Relaxed structures: In2GaAl2As5

One point defect at a time was put into In2GaAl2As5: As vacancy (next to 2 Ga and 2 In); Al interstitial. The perfect cell has 50 atoms. Its lattice was held, and the atoms relaxed.

In2GaAl2As5 (I-4m2), relaxed in r2SCAN+D4:
{"group": "I-4m2", "cell": {"a": 4.113, "c": 29.204}, "sites": [["Al", "4e", 0, 0, 0.2028], ["As", "2d", 0, 0.5, 0.75], ["As", "4f", 0, 0.5, 0.1565], ["As", "4f", 0, 0.5, 0.5467], ["Ga", "2a", 0, 0, 0], ["In", "4e", 0, 0, 0.3985]]}

A neutral As vacancy (next to 2 Ga and 2 In) in In2GaAl2As5 (I-4m2), 50-atom cell, spin-polarized, relaxed in r2SCAN:
49
Lattice="-4.127 8.254 0 -8.254 -4.127 0 6.1905 -2.0635 14.6559" pbc="T T T"
Ga -8.254 0 0.047
Ga -4.192 -0.018 0.031
Ga -4.062 4.145 0.031
Ga -0.167 0.017 0.062
Ga -8.087 4.11 0.062
As -6.216 -0.229 1.429
As -2.169 0.054 1.449
As -6.085 4.073 1.449
As -2.038 4.356 1.429
In -6.199 -2.595 2.771
In -10.309 2.595 2.771
In -2.063 -2.063 3.037
In -6.195 1.923 3.003
In -2.059 2.204 3.003
As -4.204 -2.109 4.529
As 0.062 2.036 4.522
As -8.316 2.091 4.522
As -4.05 6.236 4.529
As -4.127 2.063 4.599
Al -4.104 -4.132 5.931
Al -4.146 -0.033 5.908
Al -0.022 0.005 5.931
Al 0 4.127 5.863
Al -4.108 4.16 5.908
As -6.206 0.008 7.297
As -2.084 -0.02 7.32
As 2.063 0 7.316
As -6.17 4.147 7.32
As -2.048 4.119 7.297
Al -6.192 -2.061 8.695
Al -2.063 -2.063 8.729
Al -6.182 2.067 8.69
Al -2.071 2.059 8.69
Al -2.062 6.188 8.695
As -4.136 -2.055 10.093
As 0.009 -2.072 10.093
As -4.127 2.063 10.071
As -0.004 2.064 10.063
As 0.004 6.19 10.063
In -4.123 0.017 11.707
In 0.013 0.015 11.693
In 4.114 -0.015 11.693
In -4.131 4.11 11.707
In 0 4.127 11.687
As -2.072 -4.129 13.331
As -2.055 0.002 13.331
As 2.063 0 13.328
As -2.064 4.1 13.331
As 2.064 4.154 13.331

A neutral As vacancy (next to 2 Ga and 2 In) in In2GaAl2As5 (I-4m2), 50-atom cell, spin-polarized, relaxed in PBEsol:
49
Lattice="-4.1222 8.2439 0 -8.2437 -4.1217 0 6.1829 -2.0611 14.6034" pbc="T T T"
Ga -4.177 -0.014 0.036
Ga -4.067 4.137 0.036
Ga -8.244 0 0.056
Ga -0.145 0.021 0.071
Ga -8.099 4.101 0.071
As -6.203 -0.231 1.431
As -2.041 4.353 1.431
As -2.149 0.058 1.456
As -6.095 4.065 1.456
In -6.198 -2.61 2.729
In -10.289 2.61 2.729
In -2.061 -2.061 3.036
In -6.191 1.916 3.001
In -2.052 2.206 3.001
As -4.217 -2.109 4.493
As 0.078 2.033 4.492
As -8.322 2.089 4.492
As -4.027 6.231 4.493
As -4.122 2.061 4.581
Al -8.244 0 5.834
Al -4.101 -4.127 5.901
Al -4.144 -0.039 5.881
Al -0.021 0.005 5.901
Al -4.099 4.161 5.881
As -6.202 0.011 7.268
As -2.083 -0.023 7.287
As 2.061 0 7.286
As -6.161 4.145 7.287
As -2.042 4.112 7.268
Al -6.185 -2.058 8.663
Al -2.061 -2.061 8.699
Al -6.174 2.068 8.659
Al -2.07 2.054 8.659
Al -2.059 6.18 8.663
As -4.122 2.061 10.042
As -0.004 2.062 10.034
As 0.003 6.182 10.034
As -4.132 -2.055 10.062
As 0.01 -2.067 10.062
In -4.121 0.013 11.666
In 0.012 0.017 11.656
In 4.11 -0.017 11.656
In -4.123 4.109 11.666
In 0 4.122 11.654
As -2.062 -4.121 13.289
As -2.059 -0.001 13.289
As 2.061 0 13.284
As -2.064 4.094 13.294
As 2.064 4.15 13.294

A neutral As vacancy (next to 2 Ga and 2 In) in In2GaAl2As5 (I-4m2), 50-atom cell, spin-polarized, relaxed in r2SCAN+D4:
49
Lattice="-4.1131 8.2263 0 -8.2263 -4.1131 0 6.1697 -2.0566 14.6022" pbc="T T T"
Ga -8.226 0 0.039
Ga -4.176 -0.018 0.027
Ga -4.05 4.131 0.027
Ga -0.142 0.017 0.101
Ga -8.085 4.096 0.101
As -6.195 -0.221 1.418
As -2.165 0.055 1.447
As -6.061 4.059 1.447
As -2.031 4.334 1.418
In -6.178 -2.587 2.726
In -10.274 2.587 2.726
In -2.057 -2.057 3.029
In -6.173 1.919 2.995
In -2.053 2.195 2.995
As -4.201 -2.105 4.502
As 0.073 2.027 4.494
As -8.299 2.087 4.494
As -4.026 6.219 4.502
As -4.113 2.057 4.586
Al -8.226 0 5.832
Al -4.095 -4.119 5.904
Al -4.134 -0.038 5.883
Al -0.018 0.006 5.904
Al -4.092 4.151 5.883
As -6.188 0.008 7.267
As -2.076 -0.021 7.288
As 2.057 0 7.292
As -6.151 4.135 7.288
As -2.039 4.105 7.267
Al -6.171 -2.053 8.665
Al -2.057 -2.057 8.697
Al -6.162 2.061 8.656
Al -2.064 2.052 8.656
Al -2.055 6.166 8.665
As -4.113 2.057 10.033
As -0.004 2.06 10.029
As 0.004 6.166 10.029
As 0.008 -2.065 10.06
As -4.121 -2.048 10.06
In -4.11 0.018 11.669
In 0.008 0.018 11.654
In 4.105 -0.018 11.654
In -4.116 4.095 11.669
In 0 4.113 11.656
As -2.062 -4.125 13.292
As -2.051 0.012 13.292
As 2.057 0 13.278
As -2.06 4.077 13.295
As 2.06 4.15 13.295

A neutral Al interstitial in In2GaAl2As5 (I-4m2), 50-atom cell, relaxed in r2SCAN:
51
Lattice="-4.127 8.254 0 -8.254 -4.127 0 6.1905 -2.0635 14.6559" pbc="T T T"
Ga -8.264 -0.017 0.025
Ga -4.166 -0.026 0.044
Ga -0.06 0.047 0.039
Al -8.36 4.112 0.066
Ga -4.011 4.132 0.136
As -6.223 -0.006 1.408
As -2.11 0 1.411
As -10.399 4.138 1.424
As -6.245 4.125 1.458
As -1.994 4.122 1.487
In -6.229 -2.054 3.022
In -2.102 -2.038 3.032
In -6.234 2.034 3.029
In -2.099 2.03 3.041
In -2.096 6.218 3.039
As -4.17 -2.058 4.63
As -8.292 2.065 4.638
As -4.17 2.057 4.631
As -0.033 2.059 4.631
As -4.163 6.194 4.628
Al -4.172 -4.123 5.97
Al -4.173 -0.002 5.984
Al -0.047 0.003 5.976
Al -4.166 4.128 5.963
Al -0.04 4.121 5.972
As 2.012 0.015 7.341
As -6.232 4.13 7.325
As -2.102 4.113 7.335
As -6.238 -0.003 7.355
As -2.108 -0.001 7.354
Al -2.137 -2.074 8.703
Al -6.208 2.075 8.697
Al -2.103 2.061 8.727
Al 2.003 2.066 8.735
Al -2.11 6.191 8.666
As -0.048 -2.172 10.004
As -0.044 6.302 9.998
As -4.184 -2.052 10.082
As -4.168 2.054 10.078
As -0.054 2.061 10.106
In -0.057 -0.166 11.609
In -0.058 4.295 11.598
In -4.192 0.002 11.696
In 4.073 0.036 11.708
In -4.188 4.091 11.708
As -2.119 -4.113 13.311
As -2.126 -0.04 13.315
As 2.022 -0.049 13.333
Ga 0.047 2.069 13.297
As -2.121 4.133 13.313
As 2.012 4.191 13.332

A neutral Al interstitial in In2GaAl2As5 (I-4m2), 50-atom cell, relaxed in PBEsol:
51
Lattice="-4.1222 8.2439 0 -8.2437 -4.1217 0 6.1829 -2.0611 14.6034" pbc="T T T"
Ga -8.246 -0.02 0.029
Ga -4.167 -0.005 0.049
Ga -0.074 0.025 0.043
Al -8.356 4.114 0.079
Ga -4.019 4.129 0.151
As -6.215 0 1.411
As -2.115 -0.001 1.41
As -10.4 4.131 1.424
As -6.229 4.122 1.44
As -1.987 4.115 1.481
In -6.223 -2.048 3.011
In -2.103 -2.044 3.024
In -6.227 2.044 3.022
In -2.096 2.027 3.033
In -2.094 6.206 3.028
As -4.167 -2.054 4.61
As -8.284 2.064 4.617
As -4.165 2.054 4.611
As -0.032 2.057 4.609
As -4.158 6.186 4.606
Al -4.171 -4.117 5.948
Al -4.156 4.122 5.94
Al -0.037 4.116 5.948
Al -4.167 -0.002 5.966
Al -0.048 0.003 5.951
As -6.231 -0.004 7.333
As -2.102 0.002 7.331
As 2.006 0.022 7.315
As -6.223 4.125 7.291
As -2.094 4.099 7.31
Al -2.105 6.182 8.624
Al -2.138 -2.075 8.667
Al -6.191 2.076 8.663
Al -2.095 2.057 8.712
Al 1.999 2.065 8.717
As -0.045 -2.209 9.956
As -0.042 6.331 9.951
As -4.173 -2.045 10.052
As -4.162 2.044 10.054
As -0.05 2.061 10.105
In -0.057 -0.208 11.548
In -0.055 4.333 11.543
In -4.179 -0.002 11.665
In 4.069 0.051 11.679
In -4.174 4.069 11.682
Ga 0.022 2.064 13.177
As -2.114 -4.123 13.27
As -2.108 -0.034 13.268
As 2.006 -0.019 13.28
As -2.102 4.139 13.268
As 2.003 4.157 13.279

A neutral Al interstitial in In2GaAl2As5 (I-4m2), 50-atom cell, relaxed in r2SCAN+D4:
51
Lattice="-4.1131 8.2263 0 -8.2263 -4.1131 0 6.1697 -2.0566 14.6022" pbc="T T T"
Ga -8.237 -0.019 0.026
Ga -4.153 -0.024 0.044
Ga -0.06 0.046 0.04
Al -8.33 4.097 0.065
Ga -4.002 4.119 0.134
As -6.203 -0.005 1.403
As -2.104 -0.001 1.405
As -10.363 4.125 1.417
As -6.222 4.111 1.453
As -1.99 4.108 1.48
In -6.208 -2.047 3.011
In -2.096 -2.033 3.023
In -6.214 2.028 3.02
In -2.094 2.022 3.03
In -2.09 6.197 3.027
As -4.157 -2.05 4.615
As -4.157 2.05 4.616
As -8.266 2.058 4.622
As -0.033 2.052 4.614
As -4.149 6.174 4.613
Al -4.159 -4.109 5.949
Al -4.151 4.114 5.942
Al -4.159 -0.002 5.964
Al -0.047 0.003 5.954
Al -0.039 4.107 5.95
As -6.217 -0.003 7.329
As -2.101 0 7.328
As 2.005 0.017 7.314
As -6.211 4.116 7.297
As -2.094 4.098 7.309
Al -2.103 6.17 8.632
Al -2.131 -2.068 8.671
Al -6.185 2.068 8.663
Al -2.094 2.054 8.698
Al 1.996 2.059 8.705
As -0.047 -2.17 9.964
As -4.17 -2.045 10.046
As -4.153 2.046 10.041
As -0.043 6.286 9.957
As -0.053 2.055 10.074
In -0.056 -0.173 11.565
In -0.058 4.289 11.554
In -4.176 0.002 11.654
In 4.06 0.036 11.666
In -4.172 4.075 11.666
Ga 0.045 2.063 13.238
As -2.111 -4.101 13.263
As -2.118 -0.042 13.267
As 2.016 -0.047 13.284
As -2.112 4.121 13.265
As 2.007 4.177 13.283
